Relaxed structures: La2PAs

One point defect at a time was put into La2PAs: As vacancy; P interstitial. The perfect cell has 32 atoms. Its lattice was held, and the atoms relaxed.

A neutral As vacancy in La2PAs (P4/mmm), 32-atom cell, relaxed in PBEsol (VASP):
{"group": "I4/mmm", "cell": {"a": 12.091, "c": 12.085}, "sites": [["As", "2a", 0, 0, 0], ["As", "4c", 0, 0.5, 0], ["As", "8h", 0.2486, 0.2486, 0.5], ["La", "4d", 0, 0.5, 0.25], ["La", "4e", 0, 0, 0.2452], ["La", "8f", 0.25, 0.25, 0.25], ["La", "8i", 0, 0.2498, 0], ["La", "8j", 0, 0.2553, 0.5], ["P", "16n", 0, 0.2483, 0.2518]]}

A neutral P interstitial in La2PAs (P4/mmm), 32-atom cell, relaxed in PBEsol (VASP):
{"group": "Fmm2", "cell": {"a": 17.099, "b": 17.099, "c": 12.085}, "sites": [["As", "8c", 0, 0.1259, 0.3743], ["As", "8c", 0, 0.1346, 0.8832], ["As", "16e", 0.2493, 0.1222, 0.878], ["La", "8c", 0, 0.122, 0.1259], ["La", "8c", 0, 0.1471, 0.6209], ["La", "8d", 0.1217, 0, 0.881], ["La", "8d", 0.124, 0, 0.3715], ["La", "16e", 0.127, 0.2494, 0.3752], ["La", "16e", 0.2478, 0.1259, 0.6271], ["P", "4a", 0, 0, 0.7078], ["P", "8d", 0.1137, 0, 0.6228], ["P", "8d", 0.1277, 0, 0.127], ["P", "16e", 0.1302, 0.2444, 0.1269]]}
